SrLuMn4O7 (Cc)

The starting structure is that of BaLuCo4O7 (Cc), with Co replaced by Mn, and Ba replaced by Sr.

Method
VASP relaxed the atoms and the lattice in PBE+U, with PBE PAW potentials (O, Mn_pv, Sr_sv, Lu_3), a 520 eV cutoff, Gaussian smearing of 0.05 eV, U = 3.9 eV on Mn d and 4×4×2 k-points along the computed cell's own vectors. r2SCAN was run once at that geometry, with no U, from the same starting spins. The spins are collinear and spin–orbit coupling is left out, so no moment has an orbital part. An atom's moment is the part within a sphere round it, so the atoms' moments needn't add up to the cell's. In a test, such moments on V to Ni lay typically 0.2 to 0.4 μB from measured ordered moments. In a test, a search of spin orders like the one below ended with antiparallel spins for three in four known antiferromagnets, and with parallel ones for seven in eight ferromagnets.

Computing times, on virtual CPUs of a shared server
Method | k-points | Work | Runs | Total CPU time
PBE+U (VASP) | 4×4×2 | 1 cell of 26 atoms, relaxed | 8 | 7.2 h
r2SCAN (VASP) | 4×4×2 | 1 cell of 26 atoms, fixed geometry | 1 | 1.8 h
A total includes any relaxation, mostly from another method's geometry, and further runs for band edges, spin states, other properties or references, whose cells and meshes can differ.

The atoms moved far, or the cell changed much in shape, as it relaxed. So its bonds may not be those of the starting structure. With the Lu_3 pseudopotential, Lu's bonds to O and F come out up to about 1% shorter than in all-electron runs with the same functional, and volumes up to 4% smaller. The PBE+U formation energy is against the pure elements, each relaxed by the same method but with no U on Mn. It includes the fitted corrections of Wang et al. (2021) that the Materials Project uses: −0.687 eV for each O and −1.668 eV for each Mn. In a test on known compounds, such values lay typically 0.05 eV per atom from measured enthalpies, and over 0.18 in one case of ten. It doesn't show whether the crystal is stable against other compounds.

Structure
The crystal is monoclinic, Cc (No. 9), with a = 6.166 Å, b = 11.190 Å, c = 10.326 Å, β = 90.4°. These and the sites are of the conventional cell, and the computed one has 26 atoms.

Element | Site | Position | Spin moment in PBE+U (μB) | Spin moment in r2SCAN (μB)
O | 4a | 0.1791, 0.2417, 0.7783 | 0.03 | 0.02
O | 4a | 0.2333, 0.2055, 0.2713 | 0.03 | −0.02
O | 4a | 0.0859, 0.4364, 0.2158 | 0.03 | 0.03
O | 4a | 0.0156, 0.0048, 0.7378 | 0.05 | 0.04
O | 4a | 0.2966, 0.3670, 0.4894 | 0.05 | 0.09
O | 4a | 0.4069, 0.3277, 0.0139 | −0.02 | −0.03
O | 4a | 0.3255, 0.0334, 0.9842 | 0.00 | 0.00
Mn | 4a | 0.0063, 0.0081, 0.4440 | 4.54 | 4.42
Mn | 4a | 0.3119, 0.0493, 0.1819 | −4.48 | −4.31
Mn | 4a | 0.2534, 0.6016, 0.1827 | 4.49 | 4.34
Mn | 4a | 0.4039, 0.3378, 0.2180 | −3.88 | −3.72
Sr | 4a | 0.4980, 0.1723, 0.4885 | 0.00 | 0.01
Lu | 4a | 0.4886, 0.1790, 0.8851 | 0.00 | 0.00

Results
Net spin moment of the 26-atom cell: PBE+U gives 2.00 μB, r2SCAN gives 2.00 μB
Formation energy: PBE+U gives −2.516 eV/atom
Volume: PBE+U gives 13.70 Å³ per atom

In PBE+U the state given has antiparallel spins that don't cancel, and a gap at the computed k-points. Its spins started with sizes of 5 μB on Mn. The crystal was first relaxed from a start with parallel spins, and two other patterns of signs were then tried at that geometry. The lower lay 58 meV per atom of Mn below the first state, so it was relaxed in its turn and is the one given. The first had parallel spins, with a net moment of 38.00 μB for this cell. An order that wasn't tried may lie lower. The relaxation kept the symmetry of the atoms and their starting spins. Any distortions of under 0.02 Å were then averaged out.